Relaxed structures: KSnBr3

Films of KSnBr3 with (100) faces were cut to different thicknesses. Each has the bulk's composition, and bare surfaces. Indices refer to the conventional cell of the ordered crystal (Cmcm). The in-plane lattice was held at the bulk's, and all atoms relaxed.

The (100) surface of KSnBr3 (Cmcm), 4.3 Å film, relaxed in PBEsol:
20
Lattice="14.036 0 0 0 10.906 0 0 0 15.1487" pbc="T T F"
Br 6.367 2.727 6.193
Br 7.669 8.18 6.193
Br 1.916 0.266 6.496
Br 1.916 5.187 6.496
Br 12.12 5.719 6.496
Br 12.12 10.64 6.496
Sn 7.018 0 6.819
Sn 7.018 5.453 6.819
K 10.663 2.727 7.331
K 3.373 8.18 7.331
K 3.645 2.727 7.818
K 10.391 8.18 7.818
Sn 0 0 8.33
Sn 0 5.453 8.33
Br 8.934 0.266 8.653
Br 8.934 5.187 8.653
Br 5.102 5.719 8.653
Br 5.102 10.64 8.653
Br 13.385 2.727 8.956
Br 0.651 8.18 8.956

The (100) surface of KSnBr3 (Cmcm), 6.4 Å film, relaxed in PBEsol:
30
Lattice="14.036 0 0 0 10.906 0 0 0 17.2975" pbc="T T F"
K 13.698 2.727 5.665
K 0.338 8.18 5.665
Br 1.896 0.55 6.443
Br 1.896 4.903 6.443
Br 12.14 6.003 6.443
Br 12.14 10.356 6.443
Sn 7.018 0 6.698
Br 6.078 2.727 6.668
Sn 7.018 5.453 6.698
Br 7.958 8.18 6.668
Sn 0 0 8.649
Br 8.86 0.544 8.649
K 3.219 2.727 8.649
Br 12.859 2.727 8.649
Br 8.86 4.909 8.649
Sn 0 5.453 8.649
Br 5.176 5.997 8.649
Br 1.177 8.18 8.649
K 10.817 8.18 8.649
Br 5.176 10.362 8.649
Sn 7.018 0 10.6
Br 6.078 2.727 10.63
Sn 7.018 5.453 10.6
Br 7.958 8.18 10.63
Br 1.896 0.55 10.855
Br 1.896 4.903 10.855
Br 12.14 6.003 10.855
Br 12.14 10.356 10.855
K 13.698 2.727 11.632
K 0.338 8.18 11.632

The (100) surface of KSnBr3 (Cmcm), 8.6 Å film, relaxed in PBEsol:
40
Lattice="14.036 0 0 0 10.906 0 0 0 19.4462" pbc="T T F"
Br 6.088 2.727 6.331
Br 7.948 8.18 6.331
Br 1.922 0.431 6.488
Br 1.922 5.022 6.488
Br 12.114 5.884 6.488
Br 12.114 10.475 6.488
Sn 7.018 0 6.636
K 10.952 2.727 6.601
Sn 7.018 5.453 6.636
K 3.084 8.18 6.601
K 3.522 2.727 8.256
K 10.514 8.18 8.256
Sn 0 0 8.366
Br 8.953 0.615 8.396
Br 8.953 4.838 8.396
Sn 0 5.453 8.366
Br 5.083 6.068 8.396
Br 5.083 10.291 8.396
Br 13.03 2.727 8.9
Br 1.006 8.18 8.9
Br 6.012 2.727 10.547
Br 8.024 8.18 10.547
Sn 7.018 0 11.08
Br 1.935 0.615 11.05
Br 1.935 4.838 11.05
Sn 7.018 5.453 11.08
Br 12.101 6.068 11.05
Br 12.101 10.291 11.05
K 10.54 2.727 11.19
K 3.496 8.18 11.19
Sn 0 0 12.81
K 3.934 2.727 12.845
Sn 0 5.453 12.81
K 10.102 8.18 12.845
Br 8.94 0.431 12.958
Br 8.94 5.022 12.958
Br 5.096 5.884 12.958
Br 5.096 10.475 12.958
Br 13.106 2.727 13.115
Br 0.93 8.18 13.115
